Crystal record: VPb3 (Pm-3n)

This crystal was derived from VGe3 (Pm-3n) by replacing Ge by Pb.

Structure relaxed by PBEsol in the program VASP. Also run on that structure: r2SCAN (VASP). Relaxed separately: the machine-learned potential SevenNet-0 and PW91 (GPAW).

Computing times, on virtual CPUs of a shared server
Method | k-points | One run
PBEsol (VASP) | 7×7×7 | not given
PW91 (GPAW) | 7×7×7 | 1.9 min on 6 CPUs
r2SCAN (VASP) | 7×7×7 | not given
SevenNet-0 | n/a | under 1 s on 1 CPU
One run is the wall time to compute the 8-atom cell from scratch, at fixed geometry with those k-points, plus any analysis of its bands, orbitals and charges, which differs between methods.

A machine-learned potential finds that this structure, once disturbed, distorts and gains at least 141 meV per atom. PBEsol: This metal's phonons change too much with the k-mesh or smearing to give. The density of states is a broadened average over interpolated bands, and can be 20% or more from the value at the Fermi level itself. Bulk VPb3 was computed with parallel spins. At its relaxed geometry under PBEsol, one antiparallel start ends about 165 meV per magnetic atom higher, and no other order was tried.

data_VPb3
_symmetry_space_group_name_H-M 'Pm-3n'
_symmetry_Int_Tables_number 223
_cell_length_a 5.907
_cell_length_b 5.907
_cell_length_c 5.907
_cell_angle_alpha 90
_cell_angle_beta 90
_cell_angle_gamma 90
loop_
_atom_site_label
_atom_site_fract_x
_atom_site_fract_y
_atom_site_fract_z
V1 0 0 0
Pb1 0 0.25 0.5

Formation energy (eV/atom): PBEsol gives 0.497, SevenNet-0 gives 0.450, PW91 gives 0.456
Spin moment per atom (μB): PBEsol gives 0.80, r2SCAN gives 0.82, PW91 gives 0.84
Volume per atom (Å³): PBEsol gives 25.77, SevenNet-0 gives 26.81, PW91 gives 27.33
Density of states at E_F (states/eV per atom): PBEsol gives 0.83, r2SCAN gives 0.61, PW91 gives 0.82

It has no band gap in PBEsol, and the states at the Fermi level are mainly V d and Pb p.

At 0 K, SevenNet-0 finds it unstable, with imaginary vibration at the zone centre (down to 60i cm⁻¹). In PBEsol it is unstable against its elements.